Crystal record: HfRuN (P4/nmm)

This crystal was built from HfMoN (P4/nmm) by replacing Mo by Ru.

How was it computed?
Our DFT code relaxed the cell in r2SCAN, with our DFT code's soft PAW datasets, plane waves to 500 eV, Gaussian smearing of 0.1 eV. A copy was also relaxed with the hybrid HSE06 (our DFT code).

Computing times, on virtual CPUs of a shared AMD EPYC server
Method | k-points | One run
r2SCAN (our DFT code) | 13×13×5 | 53 s on 1 CPU
r2SCAN (VASP) | 13×13×5 | not given
OFR2 (VASP) | 13×13×5 | not given
LAK (VASP) | 13×13×5 | not given
HSE06 (our DFT code) | 11×11×4 | 48 s on 6 CPUs
One run is the wall time to compute the 6-atom cell from scratch, at fixed geometry with those k-points, plus any analysis of its bands, orbitals and charges, which differs between methods.

The plasma energy is the unscreened one, from the bands' slopes on the Fermi surface, which was sampled on a fine grid of its own, and not on the k-mesh. It is not the plasmon's energy, which is shifted by transitions between bands. Among metals that have been measured, Drude fits to optical data mostly come within 10% of such values for simple and noble metals. They are up to about 40% lower for transition metals and their compounds, and lower still for strongly correlated ones. The mean over directions is a root mean square, and can be far from the value in any one direction: here the values in the basal plane and along c differ by a factor of up to 2.8. Spin-orbit coupling can matter with Hf: in tests on metals with 5d elements, it lowered the plasma energy by 5% typically and 17% at most. The product ρλ of resistivity and mean free path follows from the Fermi surface alone, which was sampled on a fine grid of its own, and not on the k-mesh. It assumes one mean free path λ for all electrons, and gives neither ρ nor λ by itself. The smaller it is, the less resistivity a thin film's or wire's surfaces add. As a guide to real films it is rough: among metals that have been measured, fits to resistivity against thickness match it for some, and are larger for most, at times tenfold. The mean over directions is a harmonic one, and can be far from the value in any one direction: here the values in the basal plane and along c differ by a factor of up to 8.4. Spin-orbit coupling can matter with Hf: in tests on W and Pt, it raised ρλ by 10 to 25%. HSE06 tends to make a metal's bands too wide and its moments too large, so a GGA is often nearer to measurement.

Where are the atoms?
{"space_group": "P4/nmm (No. 129, origin choice 1)", "abc_angstrom": [3.108, 3.108, 7.796], "angles": [90, 90, 90], "sites": [["N", "2c", 0, 0.5, 0.1285], ["Ru", "2c", 0, 0.5, 0.3985], ["Hf", "2c", 0.5, 0, 0.1634]]}

What does the calculation predict?
Property | Method and value
Formation energy (eV/atom) | r2SCAN gives −1.139, HSE06 gives −1.110
Volume per atom (Å³) | r2SCAN gives 12.55, HSE06 gives 12.46
Drude plasma energy (mean over directions), in eV | r2SCAN gives 4.28
Resistivity times mean free path, ρλ (mean over directions), in 10⁻¹⁶ Ω m² | r2SCAN gives 11.8

It has no band gap in r2SCAN, and the states at the Fermi level are mainly Ru d. It has none in HSE06 either.

What is known of its stability?
At 0 K, PBEsol in our DFT code finds an imaginary vibration in a supercell of 300 atoms, which may only come from too few k-points, though HSE06 finds no imaginary vibration at the zone centre.